Orthorhombic Ca2Al2O5 from first principles

Ca2Al2O5 was modelled from Sr2B2O5 (Immm) by replacing B by Al, then replacing Sr by Ca.

Method
VASP relaxed the cell in HSE06, with PBE PAW potentials (O, Al, Ca_sv), a 520 eV cutoff, Gaussian smearing of 0.02 eV, 25% exact exchange screened at 0.2 1/Å, and energies, forces and stresses corrected to twice the k-points along each axis by r2SCAN's change. That geometry also served for G0W0@PBEsol (VASP). A copy was also relaxed with r2SCAN (VASP).

Computing times, on virtual CPUs of a shared Intel Xeon server
Method | k-points | One run
HSE06 (VASP) | 4×4×4 | 10 min on 16 CPUs
r2SCAN (VASP) | 7×7×7 | 3.9 min on 2 CPUs
r2SCAN+rVV10 (VASP) | 7×7×7 | 5.2 min on 2 CPUs
mTASK (VASP) | 7×7×7 | 26 min on 1 CPU
G0W0@PBEsol (VASP) | 4×4×4 | 27 min on 16 CPUs
evGW0@r2SCAN (VASP) | 3×3×3 | 21 min on 16 CPUs
One run is the wall time to compute the 9-atom cell from scratch, at fixed geometry with those k-points, plus any analysis of its bands, orbitals and charges, which differs between methods. Semilocal runs correct the energies, forces and stresses of HSE06 (VASP) for a coarse k-mesh, and a single run's time leaves them out.

A machine-learned potential finds that this structure, once disturbed, distorts and gains at least 85 meV per atom. The G0W0@PBEsol gap is rough, as its basis and k-mesh aren't fully converged. The HSE06 k-mesh is coarse, which can put its gap about 0.1 eV off.

Structure
{"space_group": "Immm (No. 71)", "abc_angstrom": [3.497, 5.765, 15.717], "angles": [90, 90, 90], "sites": [["Al", "4i", 0, 0, 0.1067], ["O", "2a", 0, 0, 0], ["O", "8l", 0, 0.2407, 0.168], ["Ca", "4i", 0, 0, 0.3005]]}

Stability
At 0 K, the machine-learned potential MACE-MPA-0 finds it unstable against strain.

Properties
Band gap (eV): HSE06 gives 3.79, G0W0@PBEsol gives 4.31, r2SCAN gives 2.79
Formation energy (eV/atom): HSE06 gives −2.831, r2SCAN gives −2.978
Volume per atom (Å³): HSE06 gives 17.60, r2SCAN gives 17.55
Harmonic-mean electron mass (m_e): r2SCAN gives 0.509

In HSE06 the gap is direct; the valence edge is mainly O p; the conduction edge is mainly O s, Al s and O p. The self-consistent evGW0@r2SCAN in the program VASP gives a band gap of 4.91 eV.

Experiment
A sample of this composition has been made, with a cell that fits Ima2 (Kahlenberg et al., 2000).